Relaxed structures: In7GaAs7Sb

In In7GaAs7Sb, one In atom in 14 (site 1 of 5) was replaced by Zn or Cd. All runs used one cell of 32 atoms, in which the atoms and the lattice relaxed.

In7GaAs7Sb (Cm), relaxed in r2SCAN:
{"group": "Cm", "cell": {"a": 12.194, "b": 8.645, "c": 8.649, "beta": 90.1}, "sites": [["As", "2a", 0.0005, 0.5, 0.2502], ["As", "2a", 0.0005, 0.5, 0.7495], ["As", "2a", 0.0048, 0, 0.7624], ["As", "4b", 0.243, 0.2387, 0.9957], ["As", "4b", 0.2523, 0.2513, 0.5038], ["Ga", "2a", 0.1288, 0, 0.9879], ["In", "2a", 0.1245, 0.5, 0.9995], ["In", "2a", 0.1256, 0.5, 0.5005], ["In", "2a", 0.129, 0, 0.5119], ["In", "4b", 0.3685, 0.24, 0.2462], ["In", "4b", 0.3772, 0.251, 0.7546], ["Sb", "2a", 0.0045, 0, 0.2378]]}

In7GaAs7Sb (Cm), relaxed in PBEsol:
{"group": "Cm", "cell": {"a": 12.152, "b": 8.614, "c": 8.623, "beta": 90.08}, "sites": [["As", "2a", 0.0005, 0.5, 0.7496], ["As", "2a", 0.0006, 0.5, 0.2502], ["As", "2a", 0.0047, 0, 0.7622], ["As", "4b", 0.2431, 0.239, 0.9957], ["As", "4b", 0.2523, 0.2513, 0.5038], ["Ga", "2a", 0.1289, 0, 0.9878], ["In", "2a", 0.1246, 0.5, 0.9995], ["In", "2a", 0.1255, 0.5, 0.5004], ["In", "2a", 0.1289, 0, 0.5119], ["In", "4b", 0.3684, 0.24, 0.2462], ["In", "4b", 0.3771, 0.2511, 0.7545], ["Sb", "2a", 0.0045, 0, 0.2379]]}

Zn substituting for In (site 1 of 5) in In7GaAs7Sb (Cm), 1 in 14, relaxed in r2SCAN:
32
Lattice="0.0009 8.5355 -0.0002 -6.1012 -4.2686 8.6121 6.1032 -4.2673 8.6141" pbc="T T T"
As 0.07 0.004 2.053
As 0.022 4.262 2.166
In 1.609 -0.045 4.203
In 1.567 4.307 4.306
In -1.619 -2.222 6.492
Zn 4.439 -2.015 6.5
In 4.528 2.034 6.493
In -1.62 2.221 6.492
As 0.029 4.267 6.459
Sb 0.078 0 6.561
As 3.059 -2.032 8.541
In 1.562 -4.229 8.618
In -4.614 -0.009 8.587
As 2.978 2.036 8.637
As -3.152 2.229 8.645
Ga -4.566 -4.262 8.68
As -3.134 -2.232 8.653
Ga 1.607 -0.036 8.722
As 0.071 0.004 10.65
In -1.489 -2.129 10.733
In 4.58 -2.14 10.705
In 4.61 2.14 10.721
As 0.024 -4.275 10.757
In -1.523 2.126 10.753
As -3.008 -2.126 12.892
As 3.062 -2.146 12.886
In 1.529 0.006 12.86
As 3.081 2.145 12.879
As -2.917 -6.416 12.997
In 1.492 -4.277 12.952
As -0.062 -4.397 15.075
Sb -0.041 0.132 15.179

Zn substituting for In (site 1 of 5) in In7GaAs7Sb (Cm), 1 in 14, relaxed in PBEsol:
32
Lattice="0.0008 8.5044 0.0002 -6.0756 -4.2526 8.5787 6.082 -4.2514 8.5839" pbc="T T T"
As 0.068 0.004 2.047
As 0.023 4.246 2.159
In 1.604 -0.047 4.186
In 1.563 4.293 4.289
As 0.033 4.252 6.436
In -1.612 -2.213 6.466
Zn 4.424 -2.008 6.477
Sb 0.082 0 6.537
In 4.522 2.029 6.469
In -1.613 2.213 6.466
As 3.056 -2.027 8.506
Ga -4.547 -4.246 8.642
In 1.56 -4.213 8.586
As -3.119 -2.221 8.621
In -4.593 -0.009 8.551
As 2.97 2.031 8.603
As -3.139 2.219 8.613
Ga 1.607 -0.038 8.691
As 0.071 0.006 10.614
As 0.027 -4.26 10.719
In -1.481 -2.12 10.694
In 4.564 -2.132 10.668
In -1.516 2.119 10.711
In 4.595 2.133 10.679
As -2.994 -2.119 12.848
As 3.05 -2.137 12.84
In 1.522 0.007 12.816
As 3.072 2.137 12.831
In 1.489 -4.262 12.908
As -2.897 -6.392 12.954
As -0.064 -4.388 15.02
Sb -0.046 0.142 15.124

Cd substituting for In (site 1 of 5) in In7GaAs7Sb (Cm), 1 in 14, relaxed in r2SCAN:
32
Lattice="0.0033 8.5648 0.0008 -6.1338 -4.284 8.6565 6.1337 -4.2793 8.6587" pbc="T T T"
As 0.059 0.007 2.038
As 0.01 4.271 2.15
In 1.578 -0.024 4.208
As -3.011 2.133 4.292
In 1.535 4.295 4.308
As -3.023 6.436 4.287
In -1.618 -2.228 6.526
Cd 4.45 -2.023 6.532
In 4.522 2.046 6.529
In -1.609 2.227 6.527
As 0.025 4.283 6.492
Sb 0.077 -0.002 6.6
Ga -4.554 -4.288 8.744
In 1.524 -4.266 8.683
As -3.138 -2.238 8.699
As 2.974 -2.045 8.696
In -4.595 0.01 8.653
As 2.981 2.042 8.691
As -3.128 2.242 8.691
Ga 1.579 -0.02 8.792
As 0.055 0.011 10.731
As 0.008 -4.294 10.842
In -1.501 -2.137 10.798
In 4.606 -2.147 10.759
In -1.53 2.134 10.806
In 4.634 2.15 10.771
In 1.58 -0.003 12.902
In 1.545 -4.268 12.996
As -3.039 -2.137 12.957
As -3.036 2.12 12.953
As 0.038 -4.302 15.151
Sb 0.054 0.042 15.253

Cd substituting for In (site 1 of 5) in In7GaAs7Sb (Cm), 1 in 14, relaxed in PBEsol:
32
Lattice="0.0028 8.5361 0.001 -6.1061 -4.269 8.6214 6.1128 -4.265 8.6281" pbc="T T T"
As 0.057 0.007 2.032
As 0.01 4.257 2.143
In 1.573 -0.025 4.191
As -3.001 2.126 4.276
In 1.531 4.281 4.292
As -3.012 6.414 4.27
In -1.611 -2.219 6.499
Cd 4.439 -2.019 6.508
In 4.514 2.04 6.504
In -1.6 2.22 6.5
As 0.029 4.27 6.469
Sb 0.08 -0.002 6.575
In 1.524 -4.253 8.649
In -4.573 0.01 8.616
Ga -4.532 -4.273 8.705
As -3.122 -2.227 8.666
As 2.972 -2.041 8.656
As 2.974 2.038 8.657
As -3.112 2.232 8.657
Ga 1.579 -0.019 8.758
In 4.592 -2.141 10.719
As 0.057 0.011 10.693
In 4.618 2.143 10.731
As 0.012 -4.279 10.802
In -1.491 -2.128 10.756
In -1.521 2.127 10.765
As -3.022 -2.13 12.909
In 1.575 -0.002 12.855
As -3.014 2.114 12.915
In 1.542 -4.254 12.95
As 0.036 -4.299 15.096
Sb 0.051 0.052 15.196
